Computed properties of Li2HgSiSe4 (Ama2)

Li2HgSiSe4 was derived from Cu2HgSiSe4 (I-42m) by replacing Cu by Li, then rearranging the Li and Hg atoms into a pattern of space group Ama2.

How was it computed?
The geometry is from HSE06 (our DFT code, 420 eV cutoff) under symmetry constraints. Values from r2SCAN (our DFT code) and the machine-learned potential PET-OMAD-S follow a separate relaxation.

Computing times, on virtual CPUs of a shared AMD EPYC server
Method | k-points | One run
HSE06 (our DFT code) | 4×4×3 | 1.9 min on 4 CPUs
r2SCAN (our DFT code) | 4×4×3 | 2.3 min on 1 CPU
SCAN+rVV10 (VASP) | 4×4×3 | not given
LAK (VASP) | 4×4×3 | not given
HISS (our DFT code) | 2×2×2 | 97 s on 1 CPU
PET-OMAD-S | n/a | under 1 s on 1 CPU
One run is the wall time to compute the 16-atom cell from scratch, at fixed geometry with those k-points, plus any analysis of its bands, orbitals and charges, which differs between methods.

Spin-orbit coupling is left out of the properties listed below, though the crystal holds Hg.

Where are the atoms?
The crystal is orthorhombic (Ama2). Its primitive cell in extended XYZ format, in Å:
16
Lattice="-2.9625 2.9625 -5.5594 2.9625 -2.9625 -5.5594 -5.9321 -5.9321 0" pbc="T T T"
Si 0.026 -0.026 -5.569
Si -0.03 -5.902 -5.569
Li -2.968 -5.93 -8.203
Li -0.002 -2.964 -8.203
Li 2.878 -2.878 -5.552
Li -2.882 -3.05 -5.552
Hg -0.002 -2.964 -2.927
Hg -2.968 -5.93 -2.927
Se 1.308 -1.308 -6.868
Se -4.557 -1.375 -6.779
Se -4.205 -4.4 -9.848
Se -1.434 -1.238 -4.288
Se -1.372 1.372 -6.779
Se -1.312 -4.62 -6.868
Se -4.694 -4.498 -4.288
Se -1.532 -1.728 -9.848

What does the calculation predict?
Method | Band gap (eV) | Formation energy (eV/atom) | Volume per atom (Å³) | Bulk modulus (GPa)
HSE06 | 2.05 | −0.832 | 24.42 | n/a
r2SCAN | 1.51 | −0.835 | 24.44 | n/a
PET-OMAD-S | n/a | −0.711 | 23.86 | 34

What is known of its stability?
At 0 K, PBEsol in our DFT code finds no imaginary vibration at the zone centre. In HSE06 another ordering, of space group C2, lies 6 meV/atom lower.